Relaxed structures: Cu3PSe4

In Cu3PSe4, one Se atom in 16 (site 3 of 3) was replaced by S or I. All runs used one cell of 32 atoms, in which the atoms and the lattice relaxed.

Cu3PSe4 (Pmn21), relaxed in r2SCAN+D4:
{"group": "Pmn2_1", "cell": {"a": 7.636, "b": 6.635, "c": 6.35}, "sites": [["Cu", "2a", 0, 0.1538, 0.9976], ["Cu", "4b", 0.2464, 0.3241, 0.4869], ["P", "2a", 0, 0.8275, 0.4965], ["Se", "2a", 0, 0.1457, 0.621], ["Se", "2a", 0, 0.8213, 0.1397], ["Se", "4b", 0.2432, 0.6636, 0.6144]]}

Cu3PSe4 (Pmn21), relaxed in HISS:
{"group": "Pmn2_1", "cell": {"a": 7.712, "b": 6.686, "c": 6.394}, "sites": [["Cu", "2a", 0, 0.1482, 0.9986], ["Cu", "4b", 0.2452, 0.3216, 0.4869], ["P", "2a", 0, 0.8247, 0.4968], ["Se", "2a", 0, 0.135, 0.6178], ["Se", "2a", 0, 0.8169, 0.1492], ["Se", "4b", 0.2362, 0.6666, 0.6107]]}

S substituting for Se (site 3 of 3) in Cu3PSe4 (Pmn21), 1 in 16, relaxed in r2SCAN:
32
Lattice="-0.0002 6.6507 6.3632 0.0122 -6.6433 6.3555 7.6433 -0.0035 6.3666" pbc="T T T"
Se 0.04 -0.942 2.406
P 0.051 1.182 3.182
Se 0.018 -5.449 5.476
Se 0.014 1.203 5.454
Se 3.817 0.965 5.574
Se 1.977 -2.259 5.657
P 3.827 -1.146 6.383
Cu 0.021 -1.008 6.372
Cu 0.015 5.626 6.37
Cu 1.948 2.156 6.454
Cu 1.935 -4.501 6.581
Se 3.813 -1.195 8.655
Se 3.823 5.495 8.653
S 1.801 -4.447 8.836
Se 0.029 -0.967 8.772
Se 1.869 2.24 8.82
Se 5.808 2.24 8.808
Cu 3.717 -5.555 9.509
Cu 1.894 -2.293 9.574
Cu 5.78 -2.132 9.608
Cu 3.837 1.018 9.572
P 0.01 1.149 9.57
Cu 1.907 4.487 9.645
Cu 5.757 4.499 9.616
Se 1.982 -2.243 11.972
Se 5.694 -2.221 11.986
Se 3.805 0.981 11.974
Se 5.685 4.418 11.992
P 3.831 -1.142 12.737
Cu 5.71 -4.486 12.791
Cu 5.711 2.159 12.805
Se 5.789 2.246 15.181

S substituting for Se (site 3 of 3) in Cu3PSe4 (Pmn21), 1 in 16, relaxed in PBEsol:
32
Lattice="-0.0002 6.5993 6.3143 0.0118 -6.592 6.3066 7.5862 -0.0033 6.3174" pbc="T T T"
Se 0.042 -0.959 2.377
P 0.049 1.17 3.156
Se 0.011 1.192 5.436
Se 0.019 -5.406 5.459
Se 3.788 0.982 5.515
Se 1.945 -2.256 5.611
P 3.8 -1.132 6.332
Cu 0.023 -1.005 6.317
Cu 0.016 5.58 6.315
Cu 1.934 2.135 6.405
Cu 1.922 -4.469 6.535
Se 3.782 -1.185 8.612
Se 3.797 5.458 8.61
Se 0.032 -0.984 8.694
Se 1.875 2.235 8.748
Se 5.74 2.232 8.737
S 1.808 -4.401 8.763
Cu 3.686 -5.504 9.426
Cu 1.876 -2.277 9.501
Cu 5.738 -2.11 9.534
Cu 3.807 1.012 9.495
P 0.01 1.137 9.496
Cu 5.716 4.466 9.542
Cu 1.894 4.455 9.573
Se 1.948 -2.238 11.874
Se 5.673 -2.216 11.889
Se 3.773 0.998 11.872
Se 5.664 4.372 11.896
P 3.803 -1.132 12.637
Cu 5.663 -4.454 12.693
Cu 5.664 2.14 12.708
Se 5.723 2.242 15.06

S substituting for Se (site 3 of 3) in Cu3PSe4 (Pmn21), 1 in 16, relaxed in r2SCAN+D4:
32
Lattice="0.0001 6.6196 6.3382 0.0119 -6.6116 6.3299 7.6026 -0.0028 6.3413" pbc="T T T"
Se 0.04 -0.939 2.392
P 0.049 1.176 3.169
Se 0.014 1.198 5.433
Se 0.018 -5.422 5.455
Se 3.797 0.961 5.546
Se 1.963 -2.253 5.635
Cu 0.021 -1.005 6.345
Cu 0.015 5.6 6.343
P 3.807 -1.14 6.358
Cu 1.94 2.144 6.43
Cu 1.927 -4.481 6.558
Se 3.793 -1.189 8.622
Se 3.804 5.47 8.62
Se 0.03 -0.963 8.734
S 1.795 -4.422 8.801
Se 1.863 2.234 8.784
Se 5.772 2.233 8.773
Cu 3.698 -5.525 9.468
Cu 1.882 -2.279 9.539
Cu 3.816 1.015 9.532
P 0.01 1.144 9.532
Cu 5.751 -2.119 9.572
Cu 1.895 4.468 9.61
Cu 5.728 4.479 9.581
Se 1.968 -2.234 11.923
Se 5.667 -2.213 11.938
Se 3.784 0.979 11.922
Se 5.659 4.394 11.945
Cu 5.677 -4.466 12.742
P 3.811 -1.137 12.686
Cu 5.679 2.147 12.757
Se 5.754 2.24 15.12

S substituting for Se (site 3 of 3) in Cu3PSe4 (Pmn21), 1 in 16, relaxed in HSE06:
32
Lattice="0 6.6932 6.399 0.0123 -6.6854 6.3909 7.7051 -0.0032 6.4024" pbc="T T T"
Se 0.039 -0.894 2.428
P 0.046 1.202 3.198
Se 0.017 1.242 5.441
Se 0.017 -5.459 5.462
Se 3.849 0.917 5.621
Se 2.024 -2.26 5.708
P 3.857 -1.17 6.418
Cu 0.019 -0.978 6.396
Cu 0.015 5.693 6.393
Cu 1.976 2.154 6.494
Cu 1.959 -4.545 6.613
Se 3.846 -1.225 8.662
Se 3.854 5.497 8.659
Se 0.028 -0.918 8.831
S 1.776 -4.49 8.905
Se 1.848 2.245 8.888
Se 5.896 2.245 8.874
Cu 3.749 -5.639 9.561
Cu 1.9 -2.282 9.633
Cu 3.869 0.997 9.615
P 0.012 1.173 9.619
Cu 5.836 -2.13 9.663
Cu 1.908 4.533 9.702
Cu 5.815 4.544 9.676
Se 2.034 -2.244 12.06
Se 5.704 -2.221 12.072
Se 3.835 0.937 12.051
Se 5.694 4.456 12.081
P 3.862 -1.164 12.805
Cu 5.749 -4.527 12.862
Cu 5.748 2.154 12.88
Se 5.876 2.244 15.287

S substituting for Se (site 3 of 3) in Cu3PSe4 (Pmn21), 1 in 16, relaxed in HISS:
32
Lattice="0.0002 6.6674 6.3804 0.0125 -6.6603 6.3731 7.6866 -0.0036 6.3844" pbc="T T T"
Se 0.038 -0.877 2.429
P 0.045 1.2 3.188
Se 0.017 -5.436 5.43
Se 0.018 1.241 5.407
Se 3.841 0.899 5.615
Se 2.032 -2.243 5.694
P 3.848 -1.17 6.4
Cu 0.018 -0.969 6.383
Cu 0.014 5.676 6.38
Cu 1.971 2.146 6.473
Cu 1.954 -4.527 6.591
Se 3.839 -1.225 8.621
Se 3.844 5.47 8.616
Se 0.027 -0.901 8.815
S 1.76 -4.481 8.883
Se 1.832 2.228 8.865
Se 5.895 2.229 8.852
Cu 3.744 -5.627 9.543
Cu 1.897 -2.271 9.606
Cu 5.823 -2.124 9.636
Cu 3.859 0.987 9.593
P 0.013 1.172 9.591
Cu 5.799 4.527 9.647
Cu 1.903 4.514 9.673
Se 2.042 -2.228 12.029
Se 5.677 -2.205 12.041
Se 3.827 0.919 12.024
Se 5.667 4.447 12.049
Cu 5.737 -4.511 12.825
P 3.852 -1.163 12.768
Cu 5.736 2.146 12.841
Se 5.877 2.226 15.245

I substituting for Se (site 3 of 3) in Cu3PSe4 (Pmn21), 1 in 16, relaxed in r2SCAN:
32
Lattice="0.0069 6.6778 6.3653 -0.0854 -6.736 6.426 7.787 0.0246 6.348" pbc="T T T"
Se -0.039 -5.526 5.558
Se 1.959 -2.175 5.588
Se 3.881 0.993 5.636
Cu 2.012 -4.481 6.169
P 3.862 -1.139 6.406
Cu 1.878 2.153 6.381
I 2.269 -4.331 8.731
Se 3.927 -1.087 8.681
Se 3.867 5.39 8.652
Se 7.589 -1.045 8.822
Se 1.803 2.245 8.806
Se 5.781 2.242 8.859
Cu 3.775 1.116 9.543
P -0.023 1.107 9.621
P 7.607 1.09 9.614
Cu 5.878 4.53 9.648
Cu 1.822 4.576 9.569
Cu 4.082 -5.922 9.723
Cu 5.732 -2.289 9.689
Cu 1.959 -1.937 9.716
Se 3.915 0.909 11.934
Se 7.664 1.138 11.901
Se 5.742 4.436 12.035
Se 1.911 -2.26 12.065
Se 5.702 -2.312 12.071
P 3.819 -1.208 12.791
Cu 7.713 -1.073 12.811
Cu 7.733 5.69 12.784
Cu 5.75 -4.591 12.894
Cu 5.748 2.157 12.859
Se 7.717 -1.028 15.218
Se 5.87 2.138 15.242

I substituting for Se (site 3 of 3) in Cu3PSe4 (Pmn21), 1 in 16, relaxed in PBEsol:
32
Lattice="0.0094 6.6212 6.319 -0.074 -6.6767 6.377 7.7238 0.0208 6.3088" pbc="T T T"
Se -0.035 -5.485 5.538
Se 1.919 -2.171 5.543
Se 3.851 1.008 5.6
Cu 1.994 -4.449 6.137
Cu 1.87 2.136 6.344
P 3.83 -1.132 6.366
Se 3.832 5.325 8.613
I 2.268 -4.3 8.671
Se 3.903 -1.079 8.651
Se 7.529 -1.051 8.747
Se 1.824 2.244 8.737
Se 5.737 2.246 8.79
P -0.013 1.1 9.544
Cu 3.765 1.112 9.471
P 7.578 1.092 9.536
Cu 1.797 4.534 9.502
Cu 5.694 -2.275 9.626
Cu 1.945 -1.931 9.646
Cu 5.834 4.503 9.586
Cu 4.052 -5.888 9.663
Se 3.895 0.934 11.836
Se 7.615 1.131 11.835
Se 5.722 4.387 11.946
Se 1.879 -2.252 11.971
Se 5.689 -2.299 11.983
P 3.796 -1.192 12.695
Cu 7.659 -1.067 12.714
Cu 7.675 5.626 12.688
Cu 5.714 -4.548 12.801
Cu 5.709 2.142 12.771
Se 7.664 -1.044 15.095
Se 5.797 2.124 15.129

I substituting for Se (site 3 of 3) in Cu3PSe4 (Pmn21), 1 in 16, relaxed in r2SCAN+D4:
32
Lattice="0.0081 6.6439 6.3387 -0.0822 -6.7025 6.3999 7.7473 0.0233 6.3242" pbc="T T T"
Se -0.036 -5.5 5.538
Se 1.946 -2.166 5.567
Se 3.862 0.992 5.614
Cu 2.004 -4.462 6.148
P 3.842 -1.134 6.382
Cu 1.872 2.142 6.36
Se 3.906 -1.08 8.65
Se 3.844 5.353 8.617
I 2.262 -4.315 8.697
Se 7.548 -1.042 8.784
Se 1.799 2.238 8.77
Se 5.755 2.24 8.824
Cu 3.761 1.117 9.503
Cu 1.806 4.554 9.534
P -0.019 1.101 9.581
P 7.574 1.086 9.573
Cu 5.851 4.516 9.614
Cu 4.065 -5.904 9.688
Cu 5.701 -2.28 9.652
Cu 1.947 -1.932 9.678
Se 3.902 0.905 11.882
Se 7.63 1.135 11.852
Se 1.899 -2.254 12.015
Se 5.68 -2.303 12.022
Se 5.719 4.41 11.987
P 3.802 -1.203 12.737
Cu 7.698 5.655 12.73
Cu 5.725 -4.569 12.845
Cu 7.674 -1.069 12.756
Cu 5.721 2.146 12.811
Se 7.68 -1.026 15.151
Se 5.837 2.125 15.181
